Computed properties of BaCuAuF6 (C2)

BaCuAuF6 was built from BaAgAuF6 (P1) by replacing Ag by Cu.

r2SCAN: meta-GGA DFT (our DFT code), gave the structure
HSE06: hybrid DFT (our DFT code), relaxed for itself
PBEsol: plane-wave DFT (our DFT code), relaxed for itself
PBEsol+SOC: plane-wave DFT (VASP), at the r2SCAN geometry

Computing times, on virtual CPUs of a shared Intel Xeon server
Method | k-points | One run
r2SCAN (our DFT code) | 5×5×5 | 2.4 min on 2 CPUs
r2SCAN (VASP) | 5×5×5 | not given
PBEsol (our DFT code) | 5×5×5 | 2.8 min on 1 CPU
PBEsol+SOC (VASP) | 5×5×5 | not given
r2SCAN-L (VASP) | 5×5×5 | not given
r2SCAN+D3(BJ) (our DFT code) | 5×5×5 | 78 s on 2 CPUs
HSE06 (our DFT code) | 3×3×3 | 1.8 min on 1 CPU
HSE03 (our DFT code) | 3×3×3 | 3.1 min on 1 CPU
One run is the wall time to compute the 9-atom cell from scratch, at fixed geometry with those k-points, plus any analysis of its bands, orbitals and charges, which differs between methods. Semilocal runs correct the energies, forces and stresses of HSE06 (our DFT code) and HSE03 (our DFT code) for a coarse k-mesh, and a single run's time leaves them out.

The HSE06 k-mesh is coarse, which can put its gap about 0.05 eV off. The spins were started parallel, and another order may lie lower. A review of the runs doubts the band gap from PBEsol+SOC (VASP) and r2SCAN-L (VASP), as the run may have ended in a false, metastable or unconverged electronic or spin state.

data_BaCuAuF6
_symmetry_space_group_name_H-M 'C2'
_symmetry_Int_Tables_number 5
_cell_length_a 7.719
_cell_length_b 5.702
_cell_length_c 7.469
_cell_angle_alpha 90
_cell_angle_beta 119.77
_cell_angle_gamma 90
loop_
_atom_site_label
_atom_site_fract_x
_atom_site_fract_y
_atom_site_fract_z
F1 0.1949 0.0019 0.7732
F2 0.1106 0.4954 0.8077
F3 0.3129 0.4786 0.5951
Cu1 0 0.9954 0.5
Ba1 0 0.8085 0
Au1 0 0.4933 0.5

Cu has 4 F at 1.84 to 1.90 Å; Au has 4 F at 2.02 to 2.15 Å.

At 0 K, r2SCAN finds no imaginary vibration at the zone centre.

Property | Method and value
Band gap (eV) | r2SCAN gives 0.91, HSE06 gives 2.53, PBEsol gives 0.22, PBEsol+SOC gives 0.00
Formation energy (eV/atom) | r2SCAN gives −2.327, HSE06 gives −2.225, PBEsol gives −2.066
Volume per atom (Å³) | r2SCAN gives 15.85, HSE06 gives 17.01, PBEsol gives 15.70
Bulk modulus (GPa) | PBEsol gives 42
Harmonic-mean hole mass (m_e) | r2SCAN gives 1.94
Shear modulus (GPa) | PBEsol gives 17
Debye temperature from elasticity (K) | PBEsol gives 225

In r2SCAN the gap is indirect; the valence edge is mainly Au d and F p; the conduction edge is mainly Au d and F p.